Relaxed structures: Zn2STe

Hydrostatic pressure was applied to Zn2STe. The atoms and the lattice relaxed at each pressure.

Zn2STe (P3m1), at 0.5 GPa, relaxed in PBE (VASP):
{"group": "P3m1", "cell": {"a": 4.099, "c": 6.736}, "sites": [["S", "1b", "1/3", "2/3", 0.3764], ["Te", "1c", "2/3", "1/3", 0.8704], ["Zn", "1b", "1/3", "2/3", 0.0282], ["Zn", "1c", "2/3", "1/3", 0.475]]}

Zn2STe (P3m1), at 1 GPa, relaxed in PBE (VASP):
{"group": "P3m1", "cell": {"a": 4.085, "c": 6.719}, "sites": [["S", "1b", "1/3", "2/3", 0.3767], ["Te", "1c", "2/3", "1/3", 0.8701], ["Zn", "1b", "1/3", "2/3", 0.0284], ["Zn", "1c", "2/3", "1/3", 0.4748]]}

Zn2STe (P3m1), at 1.5 GPa, relaxed in PBE (VASP):
{"group": "P3m1", "cell": {"a": 4.073, "c": 6.702}, "sites": [["S", "1b", "1/3", "2/3", 0.3769], ["Te", "1c", "2/3", "1/3", 0.8698], ["Zn", "1b", "1/3", "2/3", 0.0286], ["Zn", "1c", "2/3", "1/3", 0.4747]]}
